Relaxed structures: SnSi3CGe3

Films of SnSi3CGe3 with (010) faces were cut to different thicknesses. Each has the bulk's composition, and bare surfaces. Indices refer to the conventional cell of the ordered crystal (Cm). The in-plane lattice was held at the bulk's, and all atoms relaxed.

The (010) surface of SnSi3CGe3 (Cm), 3.8 Å film, relaxed in PBE (GPAW):
16
Lattice="6.7867 0 0 -2.2207 12.5452 0 0 0 14.8946" pbc="T T F"
Ge 5.952 4.111 5.643
Ge 3.592 7.252 5.962
Ge 1.382 0.696 6.324
Si 1.002 3.058 6.922
Si 5.563 6.164 6.905
Sn 4.204 3.119 7.331
Si 2.113 5.95 7.32
C 2.322 4.149 7.432
C 1.212 10.422 7.462
Sn 3.094 9.391 7.564
Si 1.003 12.222 7.575
Si -0.109 9.331 7.973
Si 4.452 12.436 7.989
Ge 0.272 6.969 8.571
Ge 4.702 0.979 8.933
Ge 4.842 10.384 9.252

The (010) surface of SnSi3CGe3 (Cm), 5.7 Å film, relaxed in PBE (GPAW):
24
Lattice="6.7867 0 0 -2.2207 12.5452 0 0 0 16.7891" pbc="T T F"
Ge 5.813 3.782 5.942
Ge 1.414 0.925 5.981
Ge 3.027 6.629 6.102
Sn 3.019 9.312 6.662
C 1.189 10.454 6.85
Si 5.294 5.994 6.893
Si 1.065 12.261 6.966
Si 1.152 3.125 7.101
Si 0.757 0.506 8.395
Ge 4.988 0.866 8.395
Sn 4.442 3.59 8.395
C 2.225 4.047 8.395
Si 2.231 5.993 8.395
Ge 0.051 7.18 8.395
Si 0.389 9.734 8.395
Ge 4.804 10.529 8.395
Si 1.152 3.125 9.688
Si 1.065 12.261 9.823
Si 5.294 5.994 9.896
C 1.189 10.454 9.939
Sn 3.019 9.312 10.127
Ge 3.027 6.629 10.687
Ge 1.414 0.925 10.808
Ge 5.813 3.782 10.847

The (010) surface of SnSi3CGe3 (Cm), 7.6 Å film, relaxed in PBE (GPAW):
32
Lattice="6.7867 0 0 -2.2207 12.5452 0 0 0 18.6837" pbc="T T F"
Ge 1.341 0.967 5.939
Ge 5.805 3.724 6.168
Ge 3.159 6.572 6.199
Sn 3.047 9.271 6.78
C 1.224 10.389 6.909
Si 0.989 12.177 6.871
Si 5.39 5.974 6.984
Si 1.186 3.047 7.236
Si 0.241 0.49 8.133
Ge 4.847 10.592 8.135
Si 0.311 9.676 8.33
Ge 4.637 0.74 8.37
Ge 0.159 7.206 8.393
Sn 4.318 3.391 8.517
Si 2.251 5.901 8.451
C 2.126 3.971 8.613
C 1.016 10.244 10.071
Sn 3.208 9.664 10.167
Si 1.141 12.174 10.233
Ge 1.269 0.934 10.29
Ge 3.527 7.013 10.314
Si 1.421 3.403 10.354
Ge 5.958 4.32 10.548
Si -0.869 6.763 10.551
Si 0.075 9.319 11.447
Si 4.28 12.247 11.7
C 2.334 4.117 11.775
Si 2.1 5.904 11.812
Sn 4.157 2.998 11.903
Ge 4.27 0.3 12.484
Ge 4.694 9.997 12.516
Ge 0.23 7.239 12.745

The (010) surface of SnSi3CGe3 (Cm), 9.5 Å film, relaxed in PBE (GPAW):
40
Lattice="6.7867 0 0 -2.2207 12.5452 0 0 0 20.5782" pbc="T T F"
Ge 1.382 0.927 6.02
Ge 5.892 3.838 5.963
Ge 3.128 6.617 6.09
Si 5.383 6.06 6.832
Sn 2.932 9.207 6.949
Si 0.977 12.099 6.979
C 1.1 10.315 7.095
Si 1.136 3.064 7.244
Si 0.322 0.446 8.219
Sn 4.335 3.346 8.223
Ge 4.712 0.717 8.35
Si 2.219 5.938 8.316
Ge 4.799 10.535 8.272
Ge 0.091 7.196 8.351
C 2.152 4.011 8.574
Si 0.257 9.653 8.587
Ge 1.453 0.985 10.289
Si 1.486 3.41 10.289
Ge 5.85 3.987 10.289
Si -1.096 6.364 10.289
Ge 3.312 6.821 10.289
Sn 3.154 9.518 10.289
C 1.008 10.269 10.289
Si 1.277 12.205 10.289
C 2.152 4.011 12.005
Si 0.257 9.653 11.991
Ge 4.712 0.717 12.228
Ge 0.091 7.196 12.228
Si 2.219 5.938 12.262
Ge 4.799 10.535 12.307
Si 0.322 0.446 12.359
Sn 4.335 3.346 12.355
Si 1.136 3.064 13.334
C 1.1 10.315 13.484
Sn 2.932 9.207 13.629
Si 0.977 12.099 13.599
Si 5.383 6.06 13.747
Ge 3.128 6.617 14.489
Ge 1.382 0.927 14.559
Ge 5.892 3.838 14.615
